Crystal record: MoRu2Pt2Al4 (P3m1)

The starting structure is that of PtAl2 (Fm-3m), with 1/3 of the Al replaced by Ru and 1/3 of the Pt replaced by Mo in one ordered arrangement.

We optimised the atoms and lattice with plane-wave r2SCAN in VASP, keeping the symmetry. For comparison we relaxed it with PBEsol (VASP) and the machine-learned potential PET-OMat-S.

Computing times, on virtual CPUs of a shared Intel Xeon server
Method | k-points | One run
r2SCAN (VASP) | 10×10×3 | not given
r2SCAN (GPAW) | 10×10×3 | 8.5 min on 8 CPUs
PBEsol (VASP) | 10×10×3 | not given
rSCAN (VASP) | 10×10×3 | not given
PET-OMat-S | n/a | under 1 s on 1 CPU
One run is the wall time to compute the 9-atom cell from scratch, at fixed geometry with those k-points, plus any analysis of its bands, orbitals and charges, which differs between methods.

A machine-learned potential finds that this structure, once disturbed, distorts and gains at least 205 meV per atom. The density of states is a broadened average over interpolated bands, and can be 20% or more from the value at the Fermi level itself. A review of the runs doubts the density of states, as the average over energy may be far from the value at the Fermi level itself, and can even change the other way.

The crystal is trigonal (P3m1). Its primitive cell in POSCAR format:
MoRu2Pt2Al4
1.0
4.0571 0 0
-2.0285 3.5135 0
0 0 10.7998
Al Mo Ru Pt
4 1 2 2
Direct
0.6667 0.3333 0.9137
0.3333 0.6667 0.5569
0 0 0.2433
0.3333 0.6667 0.0966
0.6667 0.3333 0.6686
0 0 0.7475
0.6667 0.3333 0.4424
0 0 0.0039
0.3333 0.6667 0.3272

Property | Method and value
Formation energy (eV/atom) | r2SCAN gives −0.345, PBEsol gives −0.247, PET-OMat-S gives −0.294
Volume per atom (Å³) | r2SCAN gives 17.11, PBEsol gives 16.91, PET-OMat-S gives 17.40
Density of states at E_F (states/eV per atom) | r2SCAN gives 0.66, PBEsol gives 0.71

It has no band gap in r2SCAN, and the states at the Fermi level are mainly Ru d and Mo d.

At 0 K, PET-OMat-S finds almost no stiffness against one strain.